Relaxed structures: ScPdZnAl

Films of ScPdZnAl with (110) faces were cut to different thicknesses. Each has the bulk's composition, and bare surfaces. The in-plane lattice was held at the bulk's, and all atoms relaxed.

The (110) surface of ScPdZnAl (F-43m), 4.5 Å film, relaxed in PBE (GPAW):
8
Lattice="6.3919 0 0 0 4.5197 0 0 0 15.2599" pbc="T T F"
Zn 4.586 0 6.265
Sc 0.043 2.26 6.371
Pd 1.823 0 6.684
Al 3.136 2.26 6.808
Al 6.332 0 8.452
Pd 5.019 2.26 8.576
Sc 3.239 0 8.889
Zn 1.39 2.26 8.995

The (110) surface of ScPdZnAl (F-43m), 6.8 Å film, relaxed in PBE (GPAW):
12
Lattice="6.3919 0 0 0 4.5197 0 0 0 17.5197" pbc="T T F"
Zn 4.574 0 6.119
Sc 6.35 2.26 6.425
Al 3.176 2.26 6.644
Pd 1.712 0 6.695
Al 0.025 0 8.76
Sc 3.355 0 8.76
Zn 1.513 2.26 8.76
Pd 5.029 2.26 8.76
Pd 1.712 0 10.825
Al 3.176 2.26 10.876
Sc 6.35 2.26 11.095
Zn 4.574 0 11.401

The (110) surface of ScPdZnAl (F-43m), 9.0 Å film, relaxed in PBE (GPAW):
16
Lattice="6.3919 0 0 0 4.5197 0 0 0 19.7796" pbc="T T F"
Zn 4.507 0 6.017
Sc 6.281 2.26 6.452
Al 3.18 2.26 6.585
Pd 1.653 0 6.652
Sc 3.336 0 8.695
Zn 1.589 2.26 8.739
Al 0.043 0 8.751
Pd 4.979 2.26 8.847
Pd 1.783 0 10.933
Zn 4.785 0 11.041
Al 3.238 2.26 11.029
Sc 0.14 2.26 11.084
Pd 4.849 2.26 13.128
Al 6.376 0 13.195
Sc 3.086 0 13.328
Zn 1.311 2.26 13.762

The (110) surface of ScPdZnAl (F-43m), 11.3 Å film, relaxed in PBE (GPAW):
20
Lattice="6.3919 0 0 0 4.5197 0 0 0 22.0394" pbc="T T F"
Zn 4.535 0 6.101
Sc 6.3 2.26 6.416
Al 3.184 2.26 6.6
Pd 1.662 0 6.691
Al 0.008 0 8.716
Zn 1.57 2.26 8.71
Sc 3.274 0 8.763
Pd 4.919 2.26 8.779
Pd 1.641 0 11.02
Zn 4.877 0 11.02
Sc 0.069 2.26 11.02
Al 3.229 2.26 11.02
Al 0.008 0 13.323
Sc 3.274 0 13.276
Zn 1.57 2.26 13.33
Pd 4.919 2.26 13.261
Pd 1.662 0 15.348
Al 3.184 2.26 15.44
Sc 6.3 2.26 15.623
Zn 4.535 0 15.939
